Relaxed structures from a DFT study of H on F's site in MgF2 (P42/mnm)

They can include metastable forms and reference structures, such as a clean host or a free molecule. Learned potentials proposed many of the starting structures, and made any amorphous part.

A periodic cell (F51HMg26), relaxed in r2SCAN:
78
Lattice="9.2388 0 -3.0447 0 4.6194 -9.1341 4.6194 9.2388 0" pbc="T T T"
F 8.34 5.536 -10.659
Mg 6.932 6.932 -10.657
F 10.148 8.324 -10.661
F 8.329 10.149 -10.658
Mg 11.554 11.553 -10.661
F 10.154 12.952 -10.66
Mg 4.62 4.617 -9.137
Mg 9.242 4.62 -9.134
H 1.406 6.033 -9.127
F 6.019 6.02 -9.136
F 10.636 6.02 -9.131
F 3.216 7.83 -9.136
F 7.842 7.84 -9.134
Mg 4.618 9.237 -9.135
Mg 9.242 9.241 -9.137
F 6.017 10.64 -9.135
F 10.64 10.642 -9.138
F 7.845 12.453 -9.136
F 12.463 12.46 -9.136
F 0.922 3.722 -7.615
F 5.532 3.712 -7.612
F 3.704 5.521 -7.617
F 8.33 5.53 -7.612
Mg 2.3 6.917 -7.621
Mg 6.931 6.93 -7.613
F 5.533 8.331 -7.614
F 10.154 8.332 -7.615
F 3.709 10.148 -7.615
F 8.329 10.147 -7.613
F 12.947 10.148 -7.614
Mg 6.93 11.547 -7.613
Mg 11.55 11.55 -7.614
F 3.222 3.218 -6.09
F 7.841 3.222 -6.091
Mg 4.618 4.62 -6.09
Mg 9.242 4.621 -6.089
F 6.016 6.022 -6.092
F 10.64 6.023 -6.089
F 3.219 7.835 -6.099
F 7.843 7.837 -6.09
Mg 4.617 9.237 -6.092
Mg 9.241 9.239 -6.091
F 6.016 10.641 -6.091
F 10.64 10.639 -6.09
Mg 2.311 2.31 -4.566
Mg 6.93 2.313 -4.568
F 0.913 3.712 -4.567
F 5.53 3.712 -4.567
F 10.148 3.708 -4.565
F 3.707 5.527 -4.566
F 8.326 5.528 -4.568
Mg 2.314 6.932 -4.57
Mg 6.928 6.929 -4.569
Mg 11.554 6.935 -4.567
F 5.529 8.329 -4.57
F 10.153 8.333 -4.567
F 8.329 10.148 -4.569
F 12.954 10.156 -4.567
F 1.397 1.399 -3.05
F 6.02 1.403 -3.044
F 3.22 3.215 -3.039
F 7.839 3.224 -3.046
Mg 4.617 4.618 -3.044
Mg 9.241 4.622 -3.046
F 6.016 6.021 -3.045
F 10.642 6.024 -3.047
F 3.225 7.84 -3.046
F 7.843 7.836 -3.047
F 12.472 7.848 -3.045
Mg 4.621 9.241 -3.046
Mg 9.239 9.241 -3.046
F 3.703 0.903 -1.522
Mg 2.298 2.297 -1.516
F 5.531 3.71 -1.522
F 3.708 5.529 -1.521
Mg 6.931 6.929 -1.524
F 5.542 8.339 -1.524
Mg 0.021 0.019 -0.004

A periodic cell (F51HMg26, charge +2), relaxed in r2SCAN:
78
Lattice="9.2388 0 -3.0447 0 4.6194 -9.1341 4.6194 9.2388 0" pbc="T T T"
F 8.685 5.864 -10.796
H 9.325 6.867 -10.77
F 9.992 7.797 -10.803
Mg 6.787 7.003 -10.685
F 10.132 12.889 -10.684
F 8.405 10.079 -10.65
Mg 11.499 11.472 -10.635
Mg 4.684 4.565 -9.162
F 6.092 5.959 -9.191
F 7.815 7.846 -9.194
F 6.03 10.645 -9.153
F 7.872 12.445 -9.163
F 12.477 12.496 -9.215
Mg 9.352 4.574 -9.101
F 3.107 7.77 -9.118
Mg 4.601 9.269 -9.136
F 10.668 10.537 -9.128
Mg 9.169 9.271 -9.04
F 0.926 3.8 -7.703
F 3.768 5.49 -7.666
F 8.393 5.535 -7.679
F 5.561 3.659 -7.638
Mg 6.947 6.902 -7.632
F 5.458 8.257 -7.646
F 10.111 8.275 -7.631
F 3.701 10.116 -7.609
F 8.33 10.171 -7.565
F 13.036 10.21 -7.604
Mg 11.594 11.533 -7.625
Mg 6.959 11.578 -7.646
Mg 2.642 6.979 -7.429
F 6.037 10.683 -6.152
F 7.842 3.215 -6.093
F 3.212 3.264 -6.131
Mg 4.683 4.571 -6.1
Mg 9.237 4.588 -6.122
F 1.531 5.998 -6.113
F 6.048 5.994 -6.125
F 10.662 5.958 -6.102
F 7.824 7.856 -6.131
Mg 9.259 9.216 -6.073
Mg 4.694 9.285 -6.078
F 10.7 10.577 -6.101
F 3.232 7.969 -5.958
Mg 2.352 2.294 -4.629
Mg 6.931 2.285 -4.591
F 0.93 3.661 -4.562
F 5.548 3.688 -4.567
F 8.347 5.542 -4.633
F 3.779 5.602 -4.626
Mg 6.939 6.94 -4.602
Mg 11.482 6.859 -4.565
F 5.567 8.35 -4.565
F 10.124 8.269 -4.562
F 8.371 10.158 -4.567
F 8.456 0.963 -4.495
F 10.129 3.615 -4.547
Mg 2.339 6.947 -4.494
F 3.266 3.305 -3.185
Mg 9.157 4.629 -3.133
Mg 4.642 4.697 -3.096
F 7.86 7.817 -3.058
Mg 9.233 9.215 -3.053
Mg 4.669 9.266 -3.057
F 6.088 1.319 -3.034
F 1.486 1.412 -3.038
F 7.764 3.257 -3.044
F 10.645 5.874 -3.014
F 6.075 6.013 -3.046
F 12.351 7.768 -3.025
F 3.232 7.866 -2.967
Mg 2.467 2.454 -1.7
F 3.706 0.94 -1.495
F 5.404 3.7 -1.531
F 3.684 5.516 -1.527
Mg 6.984 6.91 -1.543
F 5.601 8.366 -1.506
Mg 4.495 9.01 -0.081

A periodic cell (F51HMg26, charge +1, atomic moments summing to 0.5 μB), relaxed in r2SCAN:
78
Lattice="9.2388 0 -3.0447 0 4.6194 -9.1341 4.6194 9.2388 0" pbc="T T T"
F 8.375 5.545 -10.716
Mg 6.914 6.928 -10.663
F 10.148 8.256 -10.678
F 10.133 12.943 -10.664
F 8.325 10.121 -10.641
Mg 11.473 11.477 -10.627
F 12.464 12.45 -9.181
Mg 4.635 4.619 -9.141
Mg 9.256 4.637 -9.145
H 1.372 5.966 -9.136
F 6.016 6.017 -9.148
F 10.677 6.048 -9.138
F 3.153 7.772 -9.133
F 7.83 7.82 -9.146
Mg 4.618 9.244 -9.133
Mg 9.225 9.205 -9.122
F 10.627 10.6 -9.099
F 5.989 10.67 -9.147
F 7.861 12.465 -9.148
F 0.944 3.781 -7.679
F 5.538 3.726 -7.619
F 3.663 5.549 -7.645
F 8.323 5.518 -7.631
Mg 6.928 6.926 -7.614
F 5.495 8.312 -7.617
F 10.147 8.309 -7.602
F 3.661 10.086 -7.607
F 8.318 10.136 -7.618
F 12.986 10.187 -7.588
Mg 6.954 11.563 -7.645
Mg 11.557 11.556 -7.612
Mg 11.558 6.934 -7.546
Mg 2.457 7.073 -7.44
F 3.227 3.243 -6.129
F 7.845 3.202 -6.085
Mg 4.628 4.628 -6.097
Mg 9.216 4.595 -6.103
F 6.004 6.039 -6.098
F 10.626 5.974 -6.095
F 7.839 7.84 -6.102
Mg 9.238 9.238 -6.093
Mg 4.665 9.281 -6.066
F 10.653 10.623 -6.087
F 6.013 10.681 -6.144
F 3.275 7.902 -5.949
Mg 2.314 2.317 -4.635
Mg 6.916 2.309 -4.571
F 0.91 3.71 -4.588
F 5.56 3.739 -4.582
F 8.323 5.508 -4.578
F 3.733 5.566 -4.582
Mg 6.942 6.939 -4.578
Mg 11.474 6.856 -4.569
F 10.133 8.308 -4.569
F 8.324 10.153 -4.576
F 8.382 0.932 -4.504
F 10.151 3.645 -4.549
F 5.576 8.377 -4.543
F 3.278 3.282 -3.188
Mg 4.664 4.67 -3.071
Mg 9.226 9.232 -3.055
F 1.441 1.444 -3.039
F 6.016 1.38 -3.046
F 7.816 3.213 -3.044
Mg 9.197 4.594 -3.046
F 10.592 5.953 -3.034
F 6.024 6.063 -3.03
F 12.363 7.704 -3.034
F 3.237 7.837 -2.969
F 7.845 7.839 -3.041
Mg 13.657 9.038 -3.047
Mg 4.646 9.266 -3.033
Mg 2.459 2.462 -1.692
F 3.666 0.932 -1.508
F 5.489 3.693 -1.526
F 3.662 5.468 -1.524
Mg 6.955 6.938 -1.521
F 5.568 8.403 -1.46

A periodic cell (F51HMg26, charge +2), relaxed in r2SCAN:
78
Lattice="9.2388 0 -3.0447 0 4.6194 -9.1341 4.6194 9.2388 0" pbc="T T T"
Mg 13.627 13.723 -12.115
F 8.374 5.577 -10.669
Mg 6.919 6.957 -10.627
F 10.157 8.233 -10.646
F 8.34 10.085 -10.621
Mg 11.488 11.5 -10.608
F 10.146 12.974 -10.648
F 5.969 10.757 -9.177
F 7.888 12.484 -9.15
F 12.451 12.489 -9.168
Mg 9.252 4.633 -9.105
Mg 4.653 4.654 -9.116
F 10.676 6.028 -9.109
F 6.017 6.054 -9.118
F 7.837 7.842 -9.114
Mg 9.25 9.203 -9.09
Mg 4.647 9.294 -9.098
F 10.618 10.628 -9.086
F 3.197 7.829 -9.011
F 0.947 3.814 -7.68
Mg 6.963 11.594 -7.651
F 5.544 3.777 -7.591
F 8.325 5.518 -7.593
F 3.659 5.573 -7.628
Mg 6.942 6.947 -7.587
F 10.149 8.306 -7.564
F 5.535 8.364 -7.595
F 3.688 10.131 -7.579
F 8.317 10.155 -7.605
F 12.97 10.269 -7.64
Mg 11.518 11.611 -7.609
Mg 11.503 6.884 -7.522
Mg 2.467 7.083 -7.371
F 3.248 3.284 -6.156
F 7.847 3.181 -6.052
Mg 9.184 4.592 -6.062
Mg 4.634 4.681 -6.085
F 10.595 5.943 -6.058
F 5.994 6.096 -6.058
F 7.829 7.866 -6.058
Mg 4.684 9.302 -6.07
Mg 9.228 9.25 -6.072
F 10.666 10.619 -6.075
F 6.041 10.707 -6.122
F 3.279 7.919 -5.875
Mg 2.383 2.376 -4.687
F 5.559 3.773 -4.568
F 3.719 5.57 -4.557
Mg 6.886 2.329 -4.545
F 10.181 3.625 -4.524
F 0.898 3.651 -4.528
F 8.31 5.509 -4.523
Mg 11.421 6.819 -4.521
Mg 6.932 6.976 -4.543
F 10.133 8.321 -4.544
F 5.537 8.448 -4.455
F 12.954 10.118 -4.509
F 8.307 10.17 -4.538
F 3.279 3.277 -3.21
Mg 4.675 4.703 -3.06
F 12.407 7.697 -3.051
Mg 4.328 9.246 -3.12
F 6.012 1.412 -3.017
F 7.831 3.194 -3.033
Mg 9.214 4.567 -3.016
F 10.582 5.955 -2.979
F 5.999 6.132 -2.978
F 7.844 7.888 -3.008
Mg 9.257 9.257 -3.031
F 3.184 7.754 -2.929
F 1.497 1.262 -2.733
H 6.201 9.59 -2.078
Mg 2.614 2.651 -1.585
F 3.665 0.992 -1.466
F 5.471 3.712 -1.511
F 3.605 5.403 -1.505
Mg 7.053 6.901 -1.507
F 5.757 8.647 -1.464

A periodic cell (F127HMg64), relaxed in r2SCAN:
192
Lattice="-9.2388 -9.2388 0 9.2388 -9.2388 0 0 -9.2388 12.1788" pbc="T T T"
H 1.404 -17.065 0.009
F -1.401 -15.255 0
Mg 0.001 -13.856 0
F -3.22 -12.46 0
F 1.4 -12.459 0
F -6.015 -10.646 0
F -1.399 -10.639 0
F 3.221 -10.639 0
Mg 0 -9.24 0
Mg 4.621 -9.239 0
F -3.221 -7.842 0
F 1.4 -7.84 0
F 6.021 -7.84 0
F -6.024 -6.03 -0.001
F -1.4 -6.02 0
F 3.22 -6.02 0
Mg -4.623 -4.625 0
Mg 0.001 -4.62 0
Mg 4.62 -4.62 0
F -3.22 -3.222 0
F 1.399 -3.219 0
F -1.388 -1.392 0
F -0.901 -17.562 1.521
Mg -2.308 -16.168 1.522
Mg 2.299 -16.182 1.514
F -3.709 -14.77 1.523
F 0.907 -14.774 1.519
F 3.708 -12.951 1.521
F -5.53 -12.949 1.523
F -0.91 -12.948 1.523
Mg -6.929 -11.549 1.523
Mg -2.31 -11.549 1.522
Mg 2.31 -11.549 1.522
Mg 6.932 -11.547 1.519
F -3.709 -10.151 1.522
F -8.318 -10.137 1.52
F 0.911 -10.15 1.522
F 5.532 -10.149 1.522
F -5.537 -8.338 1.518
F -0.91 -8.33 1.522
F 3.71 -8.329 1.522
Mg -2.31 -6.931 1.521
Mg 2.31 -6.93 1.522
F -3.711 -5.533 1.521
F 0.911 -5.53 1.522
F -0.909 -3.709 1.522
Mg 0.001 -18.478 3.046
F -3.218 -17.079 3.044
F 1.396 -17.078 3.049
F -1.399 -15.258 3.045
F 3.218 -15.263 3.037
Mg -4.619 -13.859 3.045
Mg 0.001 -13.86 3.043
Mg 4.618 -13.861 3.043
F -7.84 -12.459 3.045
F -3.22 -12.46 3.045
F 1.4 -12.46 3.044
F 6.019 -12.46 3.041
F -6.019 -10.64 3.046
F -1.4 -10.639 3.045
F 3.221 -10.639 3.044
F 7.841 -10.638 3.043
Mg -4.62 -9.24 3.043
Mg 0 -9.24 3.045
Mg 4.62 -9.239 3.044
F -3.221 -7.841 3.044
F 1.4 -7.84 3.045
F -1.4 -6.02 3.044
F 3.22 -6.02 3.045
Mg 0 -4.62 3.044
F 0.911 -19.389 4.568
F -0.91 -17.568 4.568
F 3.709 -17.569 4.566
Mg -2.31 -16.169 4.567
Mg 2.311 -16.168 4.566
F -3.709 -14.769 4.568
F 0.911 -14.769 4.567
F 5.529 -14.77 4.566
F -5.529 -12.949 4.568
F -0.91 -12.949 4.566
F 3.709 -12.95 4.565
F 8.329 -12.949 4.567
Mg -6.929 -11.55 4.568
Mg -2.31 -11.55 4.568
Mg 2.31 -11.55 4.566
Mg 6.929 -11.549 4.565
F -3.709 -10.15 4.566
F 0.91 -10.15 4.567
F 5.53 -10.15 4.567
F -0.91 -8.33 4.567
F 3.71 -8.329 4.567
Mg -2.31 -6.93 4.566
Mg 2.31 -6.93 4.567
F 0.91 -5.53 4.567
F -1.399 -19.878 6.089
Mg 0 -18.479 6.09
F -3.22 -17.079 6.09
F 1.4 -17.079 6.089
F -6.019 -15.259 6.09
F -1.4 -15.259 6.09
F 3.22 -15.258 6.089
Mg -4.619 -13.859 6.09
Mg 0 -13.859 6.089
Mg 4.62 -13.859 6.088
F -7.839 -12.46 6.09
F -3.219 -12.46 6.091
F 1.399 -12.46 6.089
F 6.019 -12.459 6.088
F -6.019 -10.64 6.09
F -1.4 -10.639 6.09
F 3.22 -10.639 6.089
Mg -4.619 -9.24 6.089
Mg 0 -9.24 6.089
Mg 4.62 -9.24 6.089
F -3.22 -7.84 6.089
F 1.4 -7.84 6.09
F -1.4 -6.02 6.089
Mg 0 -4.62 6.089
F -0.91 -22.188 7.612
Mg -2.31 -20.788 7.611
Mg 2.31 -20.789 7.612
F -3.709 -19.389 7.612
F 0.911 -19.389 7.612
F -5.53 -17.569 7.612
F -0.91 -17.568 7.612
F 3.71 -17.568 7.612
Mg -6.929 -16.168 7.613
Mg -2.31 -16.169 7.612
Mg 2.31 -16.169 7.611
Mg 6.929 -16.169 7.611
F -8.328 -14.769 7.612
F -3.71 -14.77 7.613
F 0.91 -14.769 7.612
F 5.53 -14.769 7.611
F -5.53 -12.95 7.613
F -0.91 -12.949 7.612
F 3.709 -12.949 7.611
Mg -2.31 -11.55 7.614
Mg 2.309 -11.55 7.611
F -3.709 -10.15 7.612
F 0.91 -10.15 7.612
F -0.911 -8.329 7.611
Mg 0.001 -23.098 9.135
F -3.22 -21.699 9.134
F 1.4 -21.699 9.135
F -1.399 -19.878 9.134
F 3.221 -19.878 9.134
Mg -4.621 -18.479 9.134
Mg 0 -18.479 9.134
Mg 4.62 -18.478 9.134
F -7.844 -17.079 9.13
F -3.221 -17.08 9.135
F 1.4 -17.079 9.134
F 6.02 -17.078 9.134
F -6.021 -15.264 9.141
F -1.4 -15.259 9.135
F 3.22 -15.259 9.134
F 7.839 -15.258 9.133
Mg -4.621 -13.861 9.136
Mg 0 -13.859 9.134
Mg 4.619 -13.859 9.133
F -3.22 -12.46 9.138
F 1.399 -12.459 9.134
F -1.398 -10.638 9.136
F 3.22 -10.64 9.133
Mg 0 -9.238 9.134
F 0.908 -24.009 10.66
F -0.91 -22.187 10.656
F 3.708 -22.19 10.657
Mg -2.31 -20.788 10.656
Mg 2.31 -20.788 10.657
F -3.709 -19.39 10.655
F 0.911 -19.389 10.656
F 5.532 -19.388 10.657
F -5.537 -17.576 10.658
F -0.91 -17.569 10.656
F 3.71 -17.568 10.657
F 8.333 -17.561 10.658
Mg -6.943 -16.181 10.664
Mg -2.31 -16.17 10.657
Mg 2.31 -16.169 10.656
Mg 6.929 -16.167 10.656
F -3.711 -14.772 10.657
F 0.911 -14.769 10.656
F 5.529 -14.769 10.656
F -0.909 -12.948 10.657
F 3.709 -12.95 10.656
Mg -2.306 -11.547 10.66
Mg 2.31 -11.55 10.656
F 0.921 -10.14 10.657
Mg -9.219 -18.459 12.176
Mg -4.62 -18.481 12.177

A periodic cell (F127HMg64, charge +2), relaxed in r2SCAN:
192
Lattice="-9.2388 -9.2388 0 9.2388 -9.2388 0 0 -9.2388 12.1788" pbc="T T T"
F 3.093 -15.347 0.019
F -1.464 -15.213 0.002
F 1.407 -12.561 0.024
F 3.204 -10.68 0.003
F 7.728 -10.663 0.019
Mg -0.005 -9.243 0.003
F 6.084 -7.901 0.018
F -3.239 -7.838 0
F 1.398 -7.849 0.005
F -1.439 -5.995 0.007
F 3.206 -6.001 0.002
Mg -0.012 -4.616 0.003
F -3.25 -3.253 0.003
F -0.564 -17.213 1.389
H 0.067 -16.2 1.416
F 0.752 -15.302 1.359
Mg -2.461 -16.084 1.508
F -3.776 -14.726 1.514
F -0.852 -13.021 1.525
F 3.68 -13.001 1.529
F -5.542 -12.909 1.514
Mg -2.298 -11.566 1.52
Mg 2.296 -11.565 1.525
Mg 6.878 -11.585 1.537
Mg -6.926 -11.532 1.515
F -3.702 -10.172 1.526
F 0.894 -10.186 1.516
F 5.5 -10.176 1.52
F -8.32 -10.024 1.454
F -5.518 -8.371 1.501
F -0.924 -8.342 1.517
F 3.725 -8.315 1.514
Mg -2.311 -6.935 1.523
Mg 2.297 -6.921 1.511
F -3.81 -5.591 1.536
F 0.903 -5.508 1.516
F -0.922 -3.686 1.518
Mg 2.62 -16.109 1.72
F -3.165 -17.113 3.003
F 1.501 -17.077 3.042
F -1.4 -15.26 2.995
Mg -4.651 -13.826 3.044
F 1.403 -12.551 3.024
F -3.195 -12.476 3.041
F -7.867 -12.4 3.027
F -1.388 -10.671 3.041
F 3.205 -10.663 3.034
F -6.049 -10.603 3.038
F 7.857 -10.554 2.973
Mg -0.002 -9.243 3.033
Mg 4.601 -9.249 3.037
F -3.237 -7.841 3.037
F 1.401 -7.848 3.021
F -1.425 -5.997 3.03
F 3.211 -6.001 3.022
Mg -0.005 -4.608 3.035
Mg 0.101 -18.504 3.113
Mg 4.661 -13.801 3.092
F 6.041 -12.437 3.066
Mg -4.588 -9.276 3.065
F 3.22 -15.149 3.194
Mg -0.095 -13.793 3.156
F -0.854 -17.538 4.532
F -3.7 -14.769 4.532
F 8.341 -12.906 4.545
F 0.897 -10.174 4.547
F 5.538 -10.135 4.546
F -0.916 -8.332 4.545
F 3.721 -8.318 4.544
Mg 2.306 -6.922 4.526
F 0.908 -5.514 4.543
F 0.933 -19.383 4.612
F 3.718 -17.542 4.556
Mg -2.312 -16.179 4.572
F 0.865 -14.791 4.558
F 5.537 -14.756 4.583
F -5.52 -12.925 4.558
F -0.939 -12.929 4.641
F 3.73 -12.913 4.592
Mg -6.919 -11.551 4.581
Mg 2.305 -11.555 4.572
Mg -2.326 -11.528 4.584
Mg 6.952 -11.508 4.573
F -3.718 -10.152 4.582
Mg -2.308 -6.926 4.563
Mg 2.314 -16.151 4.669
F -6.011 -15.245 6.037
F 1.401 -7.844 6.039
F 3.215 -19.858 6.091
F -1.398 -19.842 6.086
Mg 0.001 -18.462 6.13
Mg 4.616 -18.466 6.104
F -3.209 -17.086 6.08
F 1.398 -17.07 6.129
F -1.398 -15.263 6.083
F 3.214 -15.229 6.14
Mg -0.006 -13.861 6.141
Mg -4.605 -13.849 6.072
Mg 4.635 -13.837 6.112
F -7.834 -12.459 6.089
F 1.398 -12.472 6.088
F -3.216 -12.444 6.097
F 6.034 -12.438 6.08
F -1.403 -10.614 6.095
F 3.208 -10.626 6.082
Mg 0.001 -9.233 6.066
Mg 4.617 -9.239 6.076
F -3.218 -7.838 6.085
F -1.399 -6.011 6.077
Mg -0.005 -4.609 6.064
Mg -6.931 -16.166 7.518
F -0.913 -22.18 7.589
Mg -2.313 -20.775 7.608
Mg 2.311 -20.784 7.612
F -3.718 -19.38 7.603
F 0.907 -19.391 7.633
F -5.534 -17.556 7.598
F -0.912 -17.556 7.633
F 3.711 -17.556 7.626
Mg -2.312 -16.166 7.617
Mg 6.928 -16.165 7.598
F -8.335 -14.782 7.584
F -3.688 -14.753 7.586
F 0.903 -14.767 7.642
F 5.536 -14.766 7.625
F -5.512 -12.922 7.588
F -0.91 -12.926 7.638
F 3.713 -12.932 7.626
Mg -2.297 -11.517 7.613
Mg 2.31 -11.543 7.606
F -3.707 -10.137 7.624
F 0.914 -10.133 7.603
F -0.892 -8.307 7.606
Mg 2.31 -16.16 7.66
F -5.98 -15.198 8.986
Mg -0.01 -23.107 9.08
F -3.223 -21.696 9.13
F 1.408 -21.736 9.137
F -1.407 -19.868 9.13
Mg -4.629 -18.471 9.115
Mg 4.606 -18.48 9.14
F -3.247 -17.064 9.141
F 6.045 -17.103 9.144
F -7.801 -17.038 9.126
F 7.844 -15.271 9.14
F -1.422 -15.24 9.149
Mg 4.619 -13.855 9.136
Mg -4.587 -13.823 9.091
F -3.215 -12.447 9.121
F 1.383 -12.429 9.144
F 3.206 -10.613 9.133
Mg 0.024 -9.203 9.1
F 3.216 -19.893 9.15
Mg -0.001 -18.479 9.152
F 1.399 -17.083 9.162
F 3.219 -15.248 9.162
Mg -0.007 -13.849 9.155
F -1.389 -10.6 9.184
Mg -6.792 -16.024 10.467
F -0.916 -22.183 10.593
Mg -2.322 -20.777 10.635
F -3.723 -19.381 10.636
Mg 6.907 -16.167 10.641
Mg -2.361 -11.58 10.641
Mg 2.325 -11.544 10.644
F 0.893 -24.081 10.676
F 3.672 -22.247 10.655
Mg 2.297 -20.808 10.654
F 0.894 -19.422 10.673
F 5.508 -19.407 10.665
F -0.922 -17.574 10.669
F 3.719 -17.56 10.672
F -5.59 -17.545 10.693
F 8.435 -17.503 10.732
Mg -2.313 -16.169 10.658
Mg 2.301 -16.164 10.672
F -3.776 -14.803 10.655
F 0.903 -14.753 10.672
F 5.514 -14.777 10.671
F -0.926 -12.927 10.673
F 3.709 -12.926 10.651
F 0.964 -10.067 10.672
Mg -0.078 -23.056 12.086
Mg -0.126 -9.441 12.111
Mg 4.605 -23.106 12.176
F -3.2 -21.712 12.173
F -6.026 -19.853 12.175
F -1.393 -19.909 12.176
Mg -4.576 -18.514 12.166
Mg 4.592 -18.501 12.177
Mg 4.584 -13.825 12.163
F 1.357 -12.393 12.175

A periodic cell (F127HMg64, charge +1, atomic moments summing to 0.5 μB), relaxed in r2SCAN:
192
Lattice="-9.2388 -9.2388 0 9.2388 -9.2388 0 0 -9.2388 12.1788" pbc="T T T"
F -1.387 -15.259 0.002
F 3.142 -15.335 0.002
Mg -4.617 -13.856 0.001
Mg -0.007 -13.85 0.002
F -3.215 -12.455 0.001
F 1.412 -12.49 0.001
F 3.227 -10.668 0.001
F -6.012 -10.621 0.001
F -1.401 -10.643 0.001
Mg 9.046 -9.43 0.001
Mg 4.614 -9.251 0.002
Mg -4.604 -9.241 0.001
Mg 0 -9.242 0.001
H -7.857 -7.9 -0.001
F 6.049 -7.869 0.001
F -3.242 -7.823 0.001
F 1.399 -7.843 0.002
F -1.419 -6.008 0.001
F 3.225 -6.018 0.001
Mg -4.642 -4.644 0.002
Mg -0.003 -4.62 0.001
F -3.263 -3.265 0.001
F 1.376 -3.181 0.002
F -1.493 -1.504 0.002
F -0.848 -17.548 1.465
Mg -2.312 -16.164 1.521
F -3.703 -14.769 1.515
F 0.929 -14.827 1.504
F -0.898 -12.963 1.528
F 3.685 -13.004 1.535
F -5.527 -12.939 1.516
Mg 2.306 -11.559 1.527
Mg 6.878 -11.604 1.543
Mg -6.917 -11.543 1.52
Mg -2.306 -11.546 1.524
F 0.91 -10.161 1.518
F 5.522 -10.172 1.522
F -8.302 -10.076 1.463
F -3.717 -10.133 1.527
F -5.581 -8.305 1.504
F -0.916 -8.329 1.518
F 3.715 -8.335 1.519
Mg -2.31 -6.928 1.528
Mg 2.312 -6.929 1.515
F -3.76 -5.554 1.535
F 0.913 -5.522 1.518
F -0.926 -3.719 1.523
Mg 2.453 -16.025 1.706
F -3.195 -17.095 3.031
F 1.437 -17.043 3.044
F -1.382 -15.275 3.034
Mg -4.614 -13.854 3.036
F -3.215 -12.453 3.039
F 1.408 -12.486 3.043
F -7.85 -12.428 3.028
F 3.226 -10.653 3.04
F -6.03 -10.616 3.034
F -1.397 -10.64 3.04
F 7.857 -10.625 3.005
Mg 0.001 -9.24 3.039
Mg 4.622 -9.243 3.044
F -3.238 -7.828 3.043
F 1.4 -7.84 3.029
F -1.405 -6.011 3.041
F 3.227 -6.014 3.025
Mg 0.005 -4.614 3.044
Mg 0.021 -18.455 3.051
Mg -0.003 -13.866 3.059
Mg 4.654 -13.826 3.094
F 6.027 -12.454 3.074
Mg -4.619 -9.238 3.058
F 3.269 -15.208 3.188
F -3.696 -14.764 4.549
F -5.524 -12.934 4.548
Mg 2.317 -6.925 4.535
F 0.92 -19.367 4.559
F -0.89 -17.56 4.561
F 3.708 -17.562 4.574
Mg -2.305 -16.17 4.567
Mg 2.31 -16.17 4.648
F 0.914 -14.775 4.575
F 5.555 -14.752 4.596
F -0.907 -12.95 4.569
F 3.728 -12.926 4.597
F 8.338 -12.934 4.562
Mg -6.927 -11.541 4.567
Mg -2.303 -11.544 4.566
Mg 2.312 -11.549 4.573
Mg 6.955 -11.526 4.577
F 0.913 -10.153 4.557
F -3.707 -10.145 4.569
F 5.543 -10.145 4.562
F -0.91 -8.327 4.558
F 3.716 -8.327 4.558
Mg -2.304 -6.926 4.572
F 0.917 -5.522 4.558
F -6.009 -15.249 6.049
F 1.401 -21.691 6.086
F -1.387 -19.868 6.096
F 3.219 -19.866 6.087
Mg -4.612 -18.478 6.082
Mg 0.005 -18.475 6.103
F -3.213 -17.078 6.087
F 1.401 -17.079 6.128
F -1.388 -15.261 6.086
F 3.229 -15.251 6.132
Mg -9.237 -13.853 6.083
Mg 0.002 -13.853 6.099
Mg -4.606 -13.846 6.066
Mg 4.632 -13.848 6.115
F 1.401 -12.452 6.097
F -3.206 -12.446 6.088
F 6.033 -12.448 6.093
F -1.386 -10.627 6.085
F 3.219 -10.628 6.093
Mg -4.611 -9.239 6.099
Mg 0.006 -9.235 6.077
F -3.211 -7.84 6.095
F 1.402 -7.839 6.053
F -1.387 -6.022 6.095
Mg -6.928 -16.169 7.533
F -0.907 -22.19 7.614
Mg -2.304 -20.784 7.616
Mg 2.312 -20.786 7.609
F -3.708 -19.385 7.612
F 0.912 -19.392 7.624
F -5.532 -17.563 7.607
F -0.911 -17.567 7.623
F 3.716 -17.567 7.623
Mg -2.304 -16.165 7.609
Mg 2.316 -16.165 7.646
Mg 6.935 -16.169 7.615
F -8.325 -14.776 7.608
F 0.916 -14.762 7.623
F 5.543 -14.766 7.633
F -3.682 -14.749 7.585
F -5.509 -12.923 7.585
F -0.901 -12.934 7.62
F 3.715 -12.936 7.633
Mg -2.283 -11.525 7.605
Mg 2.313 -11.541 7.614
F -3.694 -10.144 7.62
F 0.921 -10.127 7.621
F -0.888 -8.321 7.62
F -5.969 -15.206 8.993
Mg -0.003 -23.105 9.125
F -3.216 -21.693 9.142
F 1.409 -21.724 9.138
F -1.398 -19.879 9.141
F 3.227 -19.891 9.142
Mg -4.618 -18.477 9.123
Mg 0.001 -18.479 9.142
Mg 4.623 -18.481 9.138
F -3.238 -17.066 9.138
F -7.801 -17.043 9.137
F 7.859 -15.276 9.149
F -1.405 -15.249 9.14
Mg 0.005 -13.853 9.138
Mg 4.624 -13.855 9.145
Mg -4.584 -13.825 9.087
F -3.211 -12.453 9.107
F 3.209 -10.616 9.147
Mg 0.023 -9.217 9.13
F 1.4 -17.079 9.153
F 6.044 -17.094 9.151
F 3.227 -15.254 9.156
F 1.389 -12.428 9.152
F -1.381 -10.624 9.177
Mg -6.784 -16.024 10.476
F 3.685 -22.243 10.646
F -3.76 -14.792 10.646
Mg -2.36 -11.603 10.638
F 0.93 -24.067 10.681
F -0.898 -22.202 10.655
Mg -2.307 -20.786 10.657
Mg 2.306 -20.798 10.655
F -3.716 -19.371 10.654
F 0.91 -19.399 10.663
F 5.523 -19.41 10.66
F -0.916 -17.568 10.663
F 3.715 -17.573 10.663
F -5.579 -17.543 10.677
F 8.392 -17.547 10.717
Mg -2.31 -16.167 10.654
Mg 2.312 -16.169 10.667
Mg 6.926 -16.164 10.661
F 0.914 -14.76 10.664
F 5.536 -14.768 10.666
F -0.926 -12.956 10.658
F 3.712 -12.94 10.665
Mg 2.322 -11.544 10.662
F 0.936 -10.078 10.717
